Relaxed structures: SrLu2O4

One point defect at a time was put into SrLu2O4: Lu-on-Sr antisite; Kr interstitial. The perfect cell has 28 atoms. Its lattice was held, and the atoms relaxed.

SrLu2O4 (Cmcm), relaxed in r2SCAN+SOC:
{"group": "Cmcm", "cell": {"a": 3.294, "b": 10.9, "c": 10.963}, "sites": [["Lu", "8f", 0, 0.3667, 0.5721], ["O", "4a", 0, 0, 0], ["O", "4c", 0, 0.4486, 0.75], ["O", "8f", 0, 0.2639, 0.1077], ["Sr", "4c", 0, 0.113, 0.75]]}

A neutral Lu-on-Sr antisite in SrLu2O4 (Cmcm), 28-atom cell, relaxed in r2SCAN:
28
Lattice="-1.6475 5.4526 0 6.5901 0 0 -3.2951 0 -10.9681" pbc="T T T"
O 1.634 5.432 -10.955
O -1.633 5.439 -10.904
Lu -3.308 4.019 -10.166
Lu 0.01 4.006 -10.156
O -1.742 2.514 -9.666
O 1.747 2.479 -9.68
Sr 0.003 1.238 -8.226
Lu 3.291 1.296 -8.226
O 0.17 5.049 -8.226
O -3.471 5.086 -8.226
O -1.742 2.514 -6.786
O 1.747 2.479 -6.772
Lu 0.01 4.006 -6.297
Lu 3.282 4.019 -6.287
O -1.633 5.439 -5.548
O 1.634 5.432 -5.497
Lu -1.657 1.429 -4.724
Lu 1.655 1.419 -4.721
O 0 2.887 -4.384
O 3.296 2.898 -4.33
O 1.648 0.572 -2.734
O 4.943 0.572 -2.75
Sr -1.647 4.192 -2.736
Sr 1.648 4.192 -2.748
O 0.001 2.898 -1.154
O 3.295 2.887 -1.1
Lu 1.639 1.429 -0.76
Lu 4.951 1.419 -0.764

A neutral Lu-on-Sr antisite in SrLu2O4 (Cmcm), 28-atom cell, relaxed in PBEsol:
28
Lattice="-1.6395 5.4276 0 6.558 0 0 -3.279 0 -10.9025" pbc="T T T"
O 1.626 5.407 -10.89
O -1.625 5.414 -10.837
Lu -3.291 4.001 -10.106
Lu 0.009 3.987 -10.096
O -1.73 2.504 -9.604
O 1.734 2.471 -9.618
Sr 0.003 1.229 -8.177
Lu 3.275 1.293 -8.177
O 0.169 5.031 -8.177
O -3.453 5.065 -8.177
O -1.73 2.504 -6.75
O 1.734 2.471 -6.736
Lu 0.009 3.987 -6.258
Lu 3.267 4.001 -6.248
O -1.625 5.414 -5.516
O 1.626 5.407 -5.463
Lu -1.648 1.422 -4.697
Lu 1.647 1.412 -4.693
O 0 2.874 -4.348
O 3.28 2.884 -4.298
O 1.64 0.56 -2.718
O 4.919 0.56 -2.733
Sr -1.639 4.175 -2.719
Sr 1.64 4.175 -2.732
O 0.001 2.884 -1.153
O 3.279 2.874 -1.103
Lu 1.631 1.422 -0.754
Lu 4.926 1.412 -0.758

A neutral Lu-on-Sr antisite in SrLu2O4 (Cmcm), 28-atom cell, relaxed in r2SCAN+SOC:
28
Lattice="-1.647 5.45 0 6.5879 0 0 -3.294 0 -10.9627" pbc="T T T"
O 1.634 5.429 -10.95
O -1.632 5.436 -10.899
Lu -3.307 4.017 -10.16
Lu 0.01 4.005 -10.151
O -1.742 2.512 -9.661
O 1.747 2.478 -9.676
Sr 0.003 1.238 -8.222
Lu 3.29 1.296 -8.222
O 0.17 5.046 -8.222
O -3.471 5.083 -8.222
O -1.742 2.512 -6.783
O 1.747 2.478 -6.769
Lu 0.01 4.005 -6.293
Lu 3.281 4.017 -6.284
O -1.632 5.436 -5.546
O 1.634 5.429 -5.494
Lu -1.656 1.428 -4.722
Lu 1.655 1.418 -4.718
O 0 2.885 -4.382
O 3.295 2.896 -4.328
O 1.647 0.573 -2.733
O 4.941 0.573 -2.748
Sr -1.647 4.19 -2.735
Sr 1.647 4.19 -2.746
O 0.001 2.896 -1.153
O 3.294 2.885 -1.099
Lu 1.638 1.428 -0.759
Lu 4.949 1.418 -0.763

A neutral Kr interstitial in SrLu2O4 (Cmcm), 28-atom cell, relaxed in r2SCAN:
29
Lattice="-1.6475 5.4526 0 6.5901 0 0 -3.2951 0 -10.9681" pbc="T T T"
Lu -3.273 4.084 -10.557
Lu 0.009 4.017 -10.183
O 1.682 2.556 -9.787
O -1.421 0.58 -9.671
O -1.766 2.998 -9.668
Sr 3.337 1.515 -8.354
Sr 0.152 1.311 -8.169
O 0.071 4.894 -8.106
Kr -3.626 4.462 -7.898
O -1.677 2.503 -6.502
O 1.721 2.448 -6.384
Lu 0.05 3.909 -6.159
Lu 3.338 3.713 -5.534
O -1.618 5.254 -5.295
O 1.677 5.216 -5.193
Lu -1.558 1.277 -4.599
Lu 1.629 1.236 -4.451
O 0.009 2.72 -4.213
O 3.34 2.542 -3.916
O 5.03 0.381 -2.765
O 1.63 0.407 -2.554
Sr -1.618 4.102 -2.551
Sr 1.671 4.135 -2.601
O 0.037 2.766 -1.255
O 3.313 2.765 -1.078
Lu 4.952 1.321 -0.856
Lu 1.7 1.435 -0.614
O 1.85 5.23 -0.426
O 4.789 5.313 -0.209

A neutral Kr interstitial in SrLu2O4 (Cmcm), 28-atom cell, relaxed in PBEsol:
29
Lattice="-1.6395 5.4276 0 6.558 0 0 -3.279 0 -10.9025" pbc="T T T"
Lu -3.257 4.059 -10.494
Lu 0.01 3.998 -10.12
O 1.675 2.539 -9.722
O -1.411 0.579 -9.606
O -1.757 2.979 -9.599
Sr 3.323 1.512 -8.298
Sr 0.155 1.293 -8.116
O 0.073 4.88 -8.06
Kr -3.635 4.438 -7.86
O -1.671 2.498 -6.471
O 1.712 2.436 -6.35
Lu 0.051 3.891 -6.123
Lu 3.325 3.7 -5.504
O -1.609 5.235 -5.269
O 1.669 5.196 -5.164
Lu -1.55 1.272 -4.575
Lu 1.623 1.233 -4.427
O 0.009 2.708 -4.183
O 3.324 2.53 -3.886
O 5.005 0.373 -2.746
Sr 1.664 4.121 -2.586
O 1.623 0.396 -2.536
Sr -1.61 4.086 -2.537
O 0.038 2.753 -1.258
O 3.298 2.756 -1.077
Lu 4.929 1.315 -0.847
Lu 1.692 1.428 -0.611
O 1.837 5.205 -0.422
O 4.769 5.288 -0.208

A neutral Kr interstitial in SrLu2O4 (Cmcm), 28-atom cell, relaxed in r2SCAN+SOC:
29
Lattice="-1.647 5.45 0 6.5879 0 0 -3.294 0 -10.9627" pbc="T T T"
Lu -3.272 4.082 -10.551
Lu 0.009 4.015 -10.178
O 1.682 2.555 -9.782
O -1.423 0.58 -9.669
O -1.765 2.998 -9.663
Sr 3.335 1.513 -8.35
Sr 0.151 1.311 -8.167
O 0.071 4.891 -8.101
Kr -3.62 4.462 -7.893
O -1.677 2.502 -6.499
O 1.72 2.446 -6.381
Lu 0.05 3.907 -6.156
Lu 3.337 3.711 -5.531
O -1.618 5.25 -5.292
O 1.677 5.213 -5.19
Lu -1.558 1.276 -4.597
Lu 1.628 1.235 -4.449
O 0.009 2.718 -4.211
O 3.338 2.54 -3.914
O 5.028 0.382 -2.763
O 1.629 0.408 -2.553
Sr -1.618 4.1 -2.55
Sr 1.67 4.133 -2.6
O 0.037 2.765 -1.254
O 3.312 2.764 -1.077
Lu 4.951 1.32 -0.855
Lu 1.699 1.434 -0.615
O 1.85 5.228 -0.425
O 4.787 5.31 -0.211
